Relaxed structures: CdSc2HfO6

In CdSc2HfO6, every Cd atom was replaced by Mg, Zn or Ge. Each began in the structure of CdSc2HfO6, and the atoms and the lattice relaxed within its symmetry.

CdSc2HfO6 (P-6m2), unstable to distortion according to a learned potential, relaxed in vdW-DF3-opt1 (Quantum ESPRESSO):
{"group": "P-6m2", "cell": {"a": 3.49, "c": 12.499}, "sites": [["Cd", "1a", 0, 0, 0], ["Hf", "1d", "1/3", "2/3", 0.5], ["O", "1e", "2/3", "1/3", 0], ["O", "1f", "2/3", "1/3", 0.5], ["O", "2g", 0, 0, 0.1943], ["O", "2h", "1/3", "2/3", 0.3395], ["Sc", "2i", "2/3", "1/3", 0.2422]]}

MgSc2HfO6 (P-6m2), unstable to distortion according to a learned potential, relaxed in PBEsol (VASP):
{"group": "P-6m2", "cell": {"a": 3.468, "c": 11.483}, "sites": [["Hf", "1d", "1/3", "2/3", 0.5], ["Mg", "1a", 0, 0, 0], ["O", "1e", "2/3", "1/3", 0], ["O", "1f", "2/3", "1/3", 0.5], ["O", "2g", 0, 0, 0.1727], ["O", "2h", "1/3", "2/3", 0.3273], ["Sc", "2i", "2/3", "1/3", 0.2154]]}

MgSc2HfO6 (P-6m2), unstable to distortion according to a learned potential, relaxed in vdW-DF3-opt1 (Quantum ESPRESSO):
{"group": "P-6m2", "cell": {"a": 3.471, "c": 11.494}, "sites": [["Hf", "1d", "1/3", "2/3", 0.5], ["Mg", "1a", 0, 0, 0], ["O", "1e", "2/3", "1/3", 0], ["O", "1f", "2/3", "1/3", 0.5], ["O", "2g", 0, 0, 0.1726], ["O", "2h", "1/3", "2/3", 0.327], ["Sc", "2i", "2/3", "1/3", 0.2153]]}

ZnSc2HfO6 (P-6m2), unstable to distortion according to a learned potential, relaxed in r2SCAN (VASP):
{"group": "P-6m2", "cell": {"a": 3.477, "c": 11.652}, "sites": [["Hf", "1d", "1/3", "2/3", 0.5], ["O", "1e", "2/3", "1/3", 0], ["O", "1f", "2/3", "1/3", 0.5], ["O", "2g", 0, 0, 0.1755], ["O", "2h", "1/3", "2/3", 0.3298], ["Sc", "2i", "2/3", "1/3", 0.2182], ["Zn", "1a", 0, 0, 0]]}

ZnSc2HfO6 (P-6m2), unstable to distortion according to a learned potential, relaxed in PBEsol (VASP):
{"group": "P-6m2", "cell": {"a": 3.461, "c": 11.605}, "sites": [["Hf", "1d", "1/3", "2/3", 0.5], ["O", "1e", "2/3", "1/3", 0], ["O", "1f", "2/3", "1/3", 0.5], ["O", "2g", 0, 0, 0.1757], ["O", "2h", "1/3", "2/3", 0.3286], ["Sc", "2i", "2/3", "1/3", 0.219], ["Zn", "1a", 0, 0, 0]]}

ZnSc2HfO6 (P-6m2), unstable to distortion according to a learned potential, relaxed in vdW-DF3-opt1 (Quantum ESPRESSO):
{"group": "P-6m2", "cell": {"a": 3.465, "c": 11.609}, "sites": [["Hf", "1d", "1/3", "2/3", 0.5], ["O", "1e", "2/3", "1/3", 0], ["O", "1f", "2/3", "1/3", 0.5], ["O", "2g", 0, 0, 0.1756], ["O", "2h", "1/3", "2/3", 0.3282], ["Sc", "2i", "2/3", "1/3", 0.2187], ["Zn", "1a", 0, 0, 0]]}

GeSc2HfO6 (P-6m2), unstable to distortion according to a learned potential, relaxed in PBEsol (VASP):
{"group": "P-6m2", "cell": {"a": 3.441, "c": 12.122}, "sites": [["Ge", "1a", 0, 0, 0], ["Hf", "1d", "1/3", "2/3", 0.5], ["O", "1e", "2/3", "1/3", 0], ["O", "1f", "2/3", "1/3", 0.5], ["O", "2g", 0, 0, 0.1777], ["O", "2h", "1/3", "2/3", 0.3308], ["Sc", "2i", "2/3", "1/3", 0.2418]]}

GeSc2HfO6 (P-6m2), unstable to distortion according to a learned potential, relaxed in vdW-DF3-opt1 (Quantum ESPRESSO):
{"group": "P-6m2", "cell": {"a": 3.447, "c": 12.184}, "sites": [["Ge", "1a", 0, 0, 0], ["Hf", "1d", "1/3", "2/3", 0.5], ["O", "1e", "2/3", "1/3", 0], ["O", "1f", "2/3", "1/3", 0.5], ["O", "2g", 0, 0, 0.1793], ["O", "2h", "1/3", "2/3", 0.3314], ["Sc", "2i", "2/3", "1/3", 0.2419]]}

GeSc2HfO6 (P-6m2), held on the lattice of CdSc2HfO6, relaxed in r2SCAN (VASP):
{"group": "P-6m2", "cell": {"a": 3.505, "c": 12.534}, "sites": [["Ge", "1a", 0, 0, 0], ["Hf", "1d", "1/3", "2/3", 0.5], ["O", "1e", "2/3", "1/3", 0], ["O", "1f", "2/3", "1/3", 0.5], ["O", "2g", 0, 0, 0.1835], ["O", "2h", "1/3", "2/3", 0.3358], ["Sc", "2i", "2/3", "1/3", 0.2447]]}

GeSc2HfO6 (P-6m2), held on the lattice of CdSc2HfO6, relaxed in PBEsol (VASP):
{"group": "P-6m2", "cell": {"a": 3.488, "c": 12.485}, "sites": [["Ge", "1a", 0, 0, 0], ["Hf", "1d", "1/3", "2/3", 0.5], ["O", "1e", "2/3", "1/3", 0], ["O", "1f", "2/3", "1/3", 0.5], ["O", "2g", 0, 0, 0.1836], ["O", "2h", "1/3", "2/3", 0.3352], ["Sc", "2i", "2/3", "1/3", 0.2446]]}

GeSc2HfO6 (P-6m2), held on the lattice of CdSc2HfO6, relaxed in vdW-DF3-opt1 (Quantum ESPRESSO):
{"group": "P-6m2", "cell": {"a": 3.49, "c": 12.499}, "sites": [["Ge", "1a", 0, 0, 0], ["Hf", "1d", "1/3", "2/3", 0.5], ["O", "1e", "2/3", "1/3", 0], ["O", "1f", "2/3", "1/3", 0.5], ["O", "2g", 0, 0, 0.184], ["O", "2h", "1/3", "2/3", 0.3349], ["Sc", "2i", "2/3", "1/3", 0.2445]]}
